Relaxed structures: TaNbP2

The amount of Ti in TaNbP2 was varied, by putting it in place of one Ta atom in cells of 36 and 20 atoms. In each cell the atoms and the lattice relaxed.

Ti substituting for Ta in TaNbP2 (Imm2), 11.1% Ti, relaxed in PBEsol:
{"group": "Imm2", "cell": {"a": 9.904, "b": 9.958, "c": 11.303}, "sites": [["Nb", "2a", 0, 0, 0.8334], ["Nb", "4c", 0.1667, 0.5, 0.3335], ["Nb", "4d", 0, 0.333, 0.8335], ["Nb", "8e", 0.1665, 0.1673, 0.3333], ["P", "2a", 0, 0, 0.2505], ["P", "2b", 0, 0.5, 0.5011], ["P", "4c", 0.1665, 0.5, 0.7511], ["P", "4c", 0.167, 0, 0.0008], ["P", "4d", 0, 0.167, 0.5008], ["P", "4d", 0, 0.3344, 0.248], ["P", "8e", 0.1662, 0.335, 0.0017], ["P", "8e", 0.1669, 0.1662, 0.7506], ["Ta", "4c", 0.1665, 0, 0.5835], ["Ta", "4d", 0, 0.1666, 0.0833], ["Ta", "8e", 0.1669, 0.3332, 0.5835], ["Ti", "2b", 0, 0.5, 0.0827]]}

Ti substituting for Ta in TaNbP2 (Imm2), 20% Ti, relaxed in PBEsol:
20
Lattice="6.6104 -3.3197 0 3.3047 6.6384 0 4.9575 1.6593 5.6343" pbc="T T T"
P 6.61 0 0.93
P 6.611 3.315 0.929
P 9.914 3.322 0.929
P 3.304 0.009 0.958
P 3.306 3.31 0.958
Ti 3.305 1.659 2.82
Ta 6.615 1.655 2.819
Ta 9.919 1.663 2.82
Ta 6.606 4.974 2.82
Ta 9.91 4.982 2.819
P 8.27 -0.016 3.736
P 4.95 3.3 3.737
P 11.575 3.338 3.737
P 8.255 6.653 3.736
P 8.263 3.319 3.751
Nb 9.912 0.007 5.633
Nb 6.604 3.32 5.629
Nb 9.922 3.317 5.629
Nb 13.223 3.311 5.633
Nb 9.915 6.638 5.632
